Computed properties of RbInBiH (P3m1)

This crystal was modelled from CsInBiH (P3m1) by replacing Cs by Rb.

Method
Structure relaxed by r2SCAN+rVV10 in the program VASP. Also run on that structure: the hybrid HSE06 (VASP) and RPA@r2SCAN (VASP). Relaxed separately: rev-vdW-DF2 (Quantum ESPRESSO).

Computing times, on virtual CPUs of a shared AMD EPYC server
Method | k-points | One run
r2SCAN+rVV10 (VASP) | 7×7×4 | not given
rev-vdW-DF2 (Quantum ESPRESSO) | 7×7×4 | not given
r2SCAN (GPAW) | 7×7×4 | 2.2 min on 2 CPUs
TASK (GPAW) | 7×7×4 | 83 s on 2 CPUs
r2SCANh (VASP) | 4×4×3 | not given
HSE06 (VASP) | 4×4×3 | not given
RPA@r2SCAN (VASP) | n/a | not given
One run is the wall time to compute the 4-atom cell from scratch, at fixed geometry with those k-points, plus any analysis of its bands, orbitals and charges, which differs between methods. The RPA's time for a cell covers about twenty starts of its program, on the primitive cell and several k-meshes, which count as one run.

Spin-orbit coupling is left out of the properties listed below, though the crystal holds Bi. The RPA's numerical error is about 5 meV per atom in a crystal with a clear gap and 15 in one without, or at times three times that, so it doesn't resolve smaller differences.

Structure
The crystal is trigonal (P3m1). Its primitive cell in extended XYZ format, in Å:
4
Lattice="-2.3661 -4.0982 0 4.7322 0 0 0 0 6.2381" pbc="T T T"
H 2.366 -1.366 0.784
In 2.366 -1.366 2.609
Rb 0 0 0.033
Bi 0 -2.732 3.658

Rb has 3 H at 2.83 Å.

Properties
Property | Method and value
Band gap (eV) | r2SCAN+rVV10 gives 0.28, HSE06 gives 0.51, rev-vdW-DF2 gives 0.02
Formation energy (eV/atom) | r2SCAN+rVV10 gives −0.334, rev-vdW-DF2 gives −0.243, RPA@r2SCAN gives −0.278
Volume per atom (Å³) | r2SCAN+rVV10 gives 30.24, rev-vdW-DF2 gives 30.90
Bulk modulus (GPa) | r2SCAN+rVV10 gives 22, rev-vdW-DF2 gives 19
Shear modulus (GPa) | r2SCAN+rVV10 gives 14, rev-vdW-DF2 gives 12
Debye temperature from elasticity (K) | r2SCAN+rVV10 gives 167, rev-vdW-DF2 gives 153

The r2SCAN+rVV10 gap is so narrow that the bands may be crossed or inverted.

Stability
At 0 K, rev-vdW-DF2 finds no imaginary vibration at the zone centre.